Relaxed structures: CdZnS2

Films of CdZnS2 with (110) faces were cut to different thicknesses. Each has the bulk's composition, and bare surfaces. Indices refer to the conventional cell of the ordered crystal (I-42d). The in-plane lattice was held at the bulk's, and all atoms relaxed.

CdZnS2 (I-42d), relaxed in HSE06 (VASP):
{"group": "I-42d", "cell": {"a": 5.674, "c": 11.189}, "sites": [["Cd", "4a", 0, 0, 0], ["S", "8d", 0.2215, 0.75, 0.625], ["Zn", "4b", 0, 0, 0.5]]}

The (110) surface of CdZnS2 (I-42d), 4.0 Å film, relaxed in HSE06 (VASP):
8
Lattice="6.8844 -0.0054 0 -2.2034 6.5223 0 0 0 15.2241" pbc="T T F"
S 3.604 2.21 6.334
S -0.862 5.697 6.584
Zn 3.305 0.146 7.239
Cd 5.587 3.349 7.26
Zn 6.747 0.144 7.985
Cd 2.145 3.351 7.964
S 2.58 5.694 8.64
S 0.162 2.213 8.89

The (110) surface of CdZnS2 (I-42d), 4.0 Å film, relaxed in PBEsol (Quantum ESPRESSO):
8
Lattice="6.8054 0.0001 0 -2.1729 6.4492 0 0 0 15.2241" pbc="T T F"
S 3.57 2.182 6.317
S -0.848 5.637 6.576
Zn 3.266 0.15 7.251
Cd 5.521 3.317 7.288
Cd 2.119 3.317 7.936
Zn 6.669 0.15 7.973
S 2.555 5.637 8.649
S 0.167 2.182 8.907

The (110) surface of CdZnS2 (I-42d), 4.0 Å film, relaxed in r2SCAN (VASP):
8
Lattice="6.8524 0.007 0 -2.1814 6.4959 0 0 0 15.2241" pbc="T T F"
S 3.592 2.198 6.314
S -0.841 5.681 6.592
Zn 3.294 0.157 7.24
Cd 5.555 3.347 7.28
Cd 2.129 3.344 7.944
Zn 6.72 0.161 7.984
S 2.585 5.685 8.632
S 0.166 2.195 8.91

The (110) surface of CdZnS2 (I-42d), 6.0 Å film, relaxed in HSE06 (VASP):
12
Lattice="6.8844 -0.0054 0 -2.2034 6.5223 0 0 0 17.2105" pbc="T T F"
S 3.471 2.32 6.385
S -0.982 5.812 6.594
Cd 5.629 3.377 6.911
Zn 3.287 0.149 6.977
S 2.554 5.697 8.466
Cd 2.496 3.147 8.605
Zn -2.057 6.417 8.605
S 0.098 2.277 8.745
Zn 5.589 3.354 10.234
Cd 3.278 0.105 10.299
S -1.14 5.591 10.617
S 3.591 2.487 10.826

The (110) surface of CdZnS2 (I-42d), 6.0 Å film, relaxed in PBEsol (Quantum ESPRESSO):
12
Lattice="6.8054 0.0001 0 -2.1729 6.4492 0 0 0 17.2105" pbc="T T F"
S 3.429 2.3 6.381
S -0.97 5.766 6.599
Zn 3.248 0.16 7.016
Cd 5.556 3.358 6.97
S 2.549 5.627 8.454
Cd 2.491 3.099 8.605
Zn -2.013 6.334 8.605
S 0.114 2.237 8.757
Cd 3.224 0.112 10.24
Zn 5.518 3.32 10.194
S -1.141 5.527 10.612
S 3.547 2.466 10.829

The (110) surface of CdZnS2 (I-42d), 6.0 Å film, relaxed in r2SCAN (VASP):
12
Lattice="6.8524 0.007 0 -2.1814 6.4959 0 0 0 17.2105" pbc="T T F"
S 3.46 2.316 6.374
S -0.963 5.806 6.601
Cd 5.609 3.383 6.937
Zn 3.267 0.168 6.996
S 2.565 5.681 8.445
Cd 2.502 3.132 8.605
Zn -2.032 6.389 8.605
S 0.106 2.258 8.766
Zn 5.555 3.353 10.214
Cd 3.256 0.107 10.274
S -1.139 5.562 10.61
S 3.581 2.485 10.837

The (110) surface of CdZnS2 (I-42d), 7.9 Å film, relaxed in HSE06 (VASP):
16
Lattice="6.8844 -0.0054 0 -2.2034 6.5223 0 0 0 19.1969" pbc="T T F"
S 3.468 2.302 6.345
S -0.985 5.807 6.541
Cd 5.577 3.397 6.998
Zn 3.252 0.164 7.06
Cd 2.41 3.179 8.453
S 2.515 5.727 8.536
Zn -2.111 6.468 8.459
S 0.053 2.288 8.777
S -1.048 5.549 10.419
S 3.617 2.465 10.661
Zn -1.009 3.207 10.738
Cd 1.309 6.44 10.744
Zn 2.15 3.425 12.137
Cd 6.679 0.136 12.199
S 0.117 2.546 12.656
S 2.367 5.563 12.852

The (110) surface of CdZnS2 (I-42d), 7.9 Å film, relaxed in PBEsol (Quantum ESPRESSO):
16
Lattice="6.8054 0.0001 0 -2.1729 6.4492 0 0 0 19.1969" pbc="T T F"
S 3.426 2.277 6.354
S -0.972 5.755 6.551
Zn 3.206 0.174 7.115
Cd 5.499 3.378 7.065
Cd 2.394 3.134 8.463
S 2.502 5.662 8.548
Zn -2.073 6.39 8.463
S 0.059 2.251 8.803
S -1.027 5.476 10.394
S 3.588 2.437 10.649
Zn -0.987 3.165 10.734
Cd 1.308 6.359 10.734
Cd 6.585 0.154 12.132
Zn 2.12 3.399 12.082
S 0.114 2.53 12.646
S 2.339 5.502 12.843

The (110) surface of CdZnS2 (I-42d), 7.9 Å film, relaxed in r2SCAN (VASP):
16
Lattice="6.8524 0.007 0 -2.1814 6.4959 0 0 0 19.1969" pbc="T T F"
S 3.453 2.293 6.342
S -0.965 5.797 6.543
Cd 5.547 3.404 7.029
Zn 3.231 0.179 7.086
Cd 2.407 3.165 8.459
S 2.523 5.714 8.53
Zn -2.084 6.439 8.452
S 0.056 2.266 8.8
S -1.035 5.514 10.397
S 3.614 2.466 10.667
Zn -0.993 3.191 10.745
Cd 1.316 6.413 10.738
Zn 2.14 3.427 12.111
Cd 6.638 0.156 12.168
S 0.126 2.549 12.654
S 2.362 5.541 12.855
